Relaxed structures: Hf3Zr3RhSb2

In Hf3Zr3RhSb2, every Rh atom was replaced by Ru or Pt. Each began in the structure of Hf3Zr3RhSb2, and the atoms and the lattice relaxed within its symmetry.

Hf3Zr3RhSb2 (P-62m), relaxed in PBEsol (VASP):
{"group": "P-62m", "cell": {"a": 7.76, "c": 3.59}, "sites": [["Hf", "3f", 0, 0.753, 0], ["Rh", "1b", 0, 0, 0.5], ["Sb", "2c", "1/3", "2/3", 0], ["Zr", "3g", 0, 0.4048, 0.5]]}

Hf3Zr3RhSb2 (P-62m), relaxed in MS0 (VASP):
{"group": "P-62m", "cell": {"a": 7.787, "c": 3.609}, "sites": [["Hf", "3f", 0, 0.7539, 0], ["Rh", "1b", 0, 0, 0.5], ["Sb", "2c", "1/3", "2/3", 0], ["Zr", "3g", 0, 0.4057, 0.5]]}

Hf3Zr3RuSb2 (P-62m), relaxed in PBEsol (VASP):
{"group": "P-62m", "cell": {"a": 7.767, "c": 3.577}, "sites": [["Hf", "3f", 0, 0.753, 0], ["Ru", "1b", 0, 0, 0.5], ["Sb", "2c", "1/3", "2/3", 0], ["Zr", "3g", 0, 0.404, 0.5]]}

Hf3Zr3RuSb2 (P-62m), relaxed in MS0 (VASP):
{"group": "P-62m", "cell": {"a": 7.803, "c": 3.588}, "sites": [["Hf", "3f", 0, 0.7536, 0], ["Ru", "1b", 0, 0, 0.5], ["Sb", "2c", "1/3", "2/3", 0], ["Zr", "3g", 0, 0.4052, 0.5]]}

Hf3Zr3PtSb2 (P-62m), relaxed in MS0 (VASP):
{"group": "P-62m", "cell": {"a": 7.752, "c": 3.668}, "sites": [["Hf", "3f", 0, 0.7519, 0], ["Pt", "1b", 0, 0, 0.5], ["Sb", "2c", "1/3", "2/3", 0], ["Zr", "3g", 0, 0.4055, 0.5]]}
